Crystal record: ZrSi2Ge (I4/mmm)

This crystal was built from ZrGa2Ge (I4/mmm) by replacing Ga by Si.

We optimised the atoms and lattice with plane-wave r2SCAN in our DFT code, keeping the symmetry. For comparison we relaxed it with PBEsol (our DFT code).

Computing times, on virtual CPUs of a shared AMD EPYC server
Method | k-points | One run
r2SCAN (our DFT code) | 10×10×10 | 31 s on 1 CPU
PBEsol (our DFT code) | 10×10×10 | 25 s on 1 CPU
MS-PBEl (VASP) | 10×10×10 | not given
r2SCAN+rVV10 (VASP) | 10×10×10 | not given
HSE06 (our DFT code) | 8×8×8 | 44 s on 2 CPUs
HSEsol (our DFT code) | 8×8×8 | 50 s on 2 CPUs
One run is the wall time to compute the 4-atom cell from scratch, at fixed geometry with those k-points, plus any analysis of its bands, orbitals and charges, which differs between methods.

A machine-learned potential finds that this structure, once disturbed, distorts and gains at least 93 meV per atom. The plasma energy is the unscreened one, from the bands' slopes on the Fermi surface, which was sampled on a fine grid of its own, and not on the k-mesh. It is not the plasmon's energy, which is shifted by transitions between bands. Among metals that have been measured, Drude fits to optical data mostly come within 10% of such values for simple and noble metals. They are up to about 40% lower for transition metals and their compounds, and lower still for strongly correlated ones. The mean over directions is a root mean square. The product ρλ of resistivity and mean free path follows from the Fermi surface alone, which was sampled on a fine grid of its own, and not on the k-mesh. It assumes one mean free path λ for all electrons, and gives neither ρ nor λ by itself. The smaller it is, the less resistivity a thin film's or wire's surfaces add. As a guide to real films it is rough: among metals that have been measured, fits to resistivity against thickness match it for some, and are larger for most, at times tenfold. The mean over directions is a harmonic one.

The crystal is tetragonal (I4/mmm). Its primitive cell in extended XYZ format, in Å:
4
Lattice="0 -3.8223 0 -3.8223 0 0 1.9112 -1.9112 -4.5635" pbc="T T T"
Si -1.911 -3.822 -2.282
Si 0 -1.911 -2.282
Ge -1.911 -1.911 0
Zr 0 0 0

Property | r2SCAN | PBEsol
Formation energy (eV/atom) | −0.107 | −0.285
Volume per atom (Å³) | 16.67 | 16.27
Drude plasma energy (mean over directions), in eV | 6.71 | 6.36
Resistivity times mean free path, ρλ (mean over directions), in 10⁻¹⁶ Ω m² | 9.0 | 9.1

It has no band gap in r2SCAN, and the states at the Fermi level are mainly Si p and Zr d. It has none in HSE06 or HSEsol either.

At 0 K, PBEsol finds almost no stiffness against one strain, though PBEsol in the program Quantum ESPRESSO finds no imaginary vibration at the zone centre.